Relaxed structures: Zr2PtCo3Si4

Superlattices of Zr2PtCo3Si4 and Zr2PtCo3Ge4 were built with (100) interfaces. Each has n planes of Si and then n of Ge, and n was varied. Each stands free: its atoms and lattice relaxed, so the two kinds of layer share one in-plane lattice. The two pure crystals are given unstrained, in the same structure.

Zr2PtCo3Si4 (P-4m2), relaxed in HISS:
{"group": "P-4m2", "cell": {"a": 3.82, "c": 9.278}, "sites": [["Co", "1a", 0, 0, 0], ["Co", "2g", 0, 0.5, 0.6188], ["Pt", "1b", 0.5, 0.5, 0], ["Si", "1c", 0.5, 0.5, 0.5], ["Si", "1d", 0, 0, 0.5], ["Si", "2g", 0, 0.5, 0.8501], ["Zr", "2g", 0, 0.5, 0.2623]]}

Zr2PtCo3Si4 (P-4m2), relaxed in HSE06:
{"group": "P-4m2", "cell": {"a": 3.831, "c": 9.343}, "sites": [["Co", "1a", 0, 0, 0], ["Co", "2g", 0, 0.5, 0.6193], ["Pt", "1b", 0.5, 0.5, 0], ["Si", "1c", 0.5, 0.5, 0.5], ["Si", "1d", 0, 0, 0.5], ["Si", "2g", 0, 0.5, 0.8502], ["Zr", "2g", 0, 0.5, 0.2617]]}

Zr2PtCo3Si2Ge2 (Pmm2), 1 + 1 superlattice, relaxed in PBEsol:
{"group": "Pmm2", "cell": {"a": 3.868, "b": 3.88, "c": 9.508}, "sites": [["Co", "1a", 0, 0, 0.0074], ["Co", "1b", 0, 0.5, 0.375], ["Co", "1c", 0.5, 0, 0.618], ["Ge", "1c", 0.5, 0, 0.8505], ["Ge", "1d", 0.5, 0.5, 0.4979], ["Pt", "1d", 0.5, 0.5, 0.0076], ["Si", "1a", 0, 0, 0.4975], ["Si", "1b", 0, 0.5, 0.1493], ["Zr", "1b", 0, 0.5, 0.7374], ["Zr", "1c", 0.5, 0, 0.2596]]}

Zr2PtCo3Si2Ge2 (Pmm2), 1 + 1 superlattice, relaxed in HISS:
{"group": "Pmm2", "cell": {"a": 3.868, "b": 3.879, "c": 9.384}, "sites": [["Co", "1a", 0, 0, 0.0074], ["Co", "1b", 0, 0.5, 0.3779], ["Co", "1c", 0.5, 0, 0.615], ["Ge", "1c", 0.5, 0, 0.8497], ["Ge", "1d", 0.5, 0.5, 0.4976], ["Pt", "1d", 0.5, 0.5, 0.0075], ["Si", "1a", 0, 0, 0.4973], ["Si", "1b", 0, 0.5, 0.1508], ["Zr", "1b", 0, 0.5, 0.7356], ["Zr", "1c", 0.5, 0, 0.2612]]}

Zr2PtCo3Si2Ge2 (Pmm2), 1 + 1 superlattice, relaxed in HSE06:
{"group": "Pmm2", "cell": {"a": 3.877, "b": 3.89, "c": 9.459}, "sites": [["Co", "1a", 0, 0, 0.0077], ["Co", "1b", 0, 0.5, 0.3771], ["Co", "1c", 0.5, 0, 0.6157], ["Ge", "1c", 0.5, 0, 0.8496], ["Ge", "1d", 0.5, 0.5, 0.4977], ["Pt", "1d", 0.5, 0.5, 0.0075], ["Si", "1a", 0, 0, 0.4973], ["Si", "1b", 0, 0.5, 0.1506], ["Zr", "1b", 0, 0.5, 0.7365], ["Zr", "1c", 0.5, 0, 0.2603]]}

Zr2PtCo3Si2Ge2 (Pm), 2 + 2 superlattice, relaxed in PBEsol:
{"group": "Pm", "cell": {"a": 7.756, "b": 3.87, "c": 9.506, "beta": 90.11}, "sites": [["Co", "1a", 0.0022, 0, 0.0033], ["Co", "1a", 0.2438, 0, 0.6268], ["Co", "1a", 0.4975, 0, 0.9962], ["Co", "1a", 0.7577, 0, 0.6159], ["Co", "1b", 0.0063, 0.5, 0.3733], ["Co", "1b", 0.4921, 0.5, 0.384], ["Ge", "1a", 0.4952, 0, 0.5052], ["Ge", "1a", 0.7501, 0, 0.8475], ["Ge", "1b", 0.4984, 0.5, 0.1525], ["Ge", "1b", 0.7546, 0.5, 0.4946], ["Pt", "1b", 0.2473, 0.5, 0.9964], ["Pt", "1b", 0.7532, 0.5, 0.0042], ["Si", "1a", 0.0065, 0, 0.4966], ["Si", "1a", 0.2485, 0, 0.8537], ["Si", "1b", 0.0027, 0.5, 0.1462], ["Si", "1b", 0.2435, 0.5, 0.5037], ["Zr", "1a", 0.2448, 0, 0.2602], ["Zr", "1a", 0.7577, 0, 0.2601], ["Zr", "1b", 0.0036, 0.5, 0.7396], ["Zr", "1b", 0.4942, 0.5, 0.74]]}

Zr2PtCo3Si2Ge2 (Pm), 2 + 2 superlattice, relaxed in HISS:
{"group": "Pm", "cell": {"a": 7.754, "b": 3.873, "c": 9.377, "beta": 90.04}, "sites": [["Co", "1a", 0.0025, 0, 0.0036], ["Co", "1a", 0.2453, 0, 0.6233], ["Co", "1a", 0.4971, 0, 0.9961], ["Co", "1a", 0.7579, 0, 0.613], ["Co", "1b", 0.0052, 0.5, 0.3769], ["Co", "1b", 0.4918, 0.5, 0.3867], ["Ge", "1a", 0.4965, 0, 0.5039], ["Ge", "1a", 0.751, 0, 0.8468], ["Ge", "1b", 0.4982, 0.5, 0.1532], ["Ge", "1b", 0.7533, 0.5, 0.4955], ["Pt", "1b", 0.2471, 0.5, 0.9964], ["Pt", "1b", 0.7535, 0.5, 0.004], ["Si", "1a", 0.0066, 0, 0.4976], ["Si", "1a", 0.2478, 0, 0.8519], ["Si", "1b", 0.0025, 0.5, 0.148], ["Si", "1b", 0.2437, 0.5, 0.503], ["Zr", "1a", 0.2445, 0, 0.2617], ["Zr", "1a", 0.7579, 0, 0.2617], ["Zr", "1b", 0.0038, 0.5, 0.7383], ["Zr", "1b", 0.4939, 0.5, 0.7384]]}

Zr2PtCo3Si2Ge2 (Pm), 2 + 2 superlattice, relaxed in HSE06:
{"group": "Pm", "cell": {"a": 7.775, "b": 3.883, "c": 9.453, "beta": 90.07}, "sites": [["Co", "1a", 0.0025, 0, 0.0035], ["Co", "1a", 0.2445, 0, 0.6241], ["Co", "1a", 0.4971, 0, 0.9961], ["Co", "1a", 0.758, 0, 0.6137], ["Co", "1b", 0.0058, 0.5, 0.376], ["Co", "1b", 0.4918, 0.5, 0.3862], ["Ge", "1a", 0.4961, 0, 0.5045], ["Ge", "1a", 0.7508, 0, 0.8467], ["Ge", "1b", 0.4982, 0.5, 0.1533], ["Ge", "1b", 0.7538, 0.5, 0.4951], ["Pt", "1b", 0.247, 0.5, 0.9963], ["Pt", "1b", 0.7535, 0.5, 0.0041], ["Si", "1a", 0.0065, 0, 0.4971], ["Si", "1a", 0.248, 0, 0.8521], ["Si", "1b", 0.0026, 0.5, 0.1478], ["Si", "1b", 0.2436, 0.5, 0.5033], ["Zr", "1a", 0.2444, 0, 0.2607], ["Zr", "1a", 0.758, 0, 0.2605], ["Zr", "1b", 0.004, 0.5, 0.7392], ["Zr", "1b", 0.4938, 0.5, 0.7396]]}

Zr2PtCo3Ge4 (P-4m2), relaxed in PBEsol:
{"group": "P-4m2", "cell": {"a": 3.928, "c": 9.595}, "sites": [["Co", "1a", 0, 0, 0], ["Co", "2g", 0, 0.5, 0.6209], ["Ge", "1c", 0.5, 0.5, 0.5], ["Ge", "1d", 0, 0, 0.5], ["Ge", "2g", 0, 0.5, 0.85], ["Pt", "1b", 0.5, 0.5, 0], ["Zr", "2g", 0, 0.5, 0.259]]}

Zr2PtCo3Ge4 (P-4m2), relaxed in HISS:
{"group": "P-4m2", "cell": {"a": 3.931, "c": 9.464}, "sites": [["Co", "1a", 0, 0, 0], ["Co", "2g", 0, 0.5, 0.6173], ["Ge", "1c", 0.5, 0.5, 0.5], ["Ge", "1d", 0, 0, 0.5], ["Ge", "2g", 0, 0.5, 0.8485], ["Pt", "1b", 0.5, 0.5, 0], ["Zr", "2g", 0, 0.5, 0.2615]]}

Zr2PtCo3Ge4 (P-4m2), relaxed in HSE06:
{"group": "P-4m2", "cell": {"a": 3.94, "c": 9.55}, "sites": [["Co", "1a", 0, 0, 0], ["Co", "2g", 0, 0.5, 0.6183], ["Ge", "1c", 0.5, 0.5, 0.5], ["Ge", "1d", 0, 0, 0.5], ["Ge", "2g", 0, 0.5, 0.8486], ["Pt", "1b", 0.5, 0.5, 0], ["Zr", "2g", 0, 0.5, 0.2601]]}
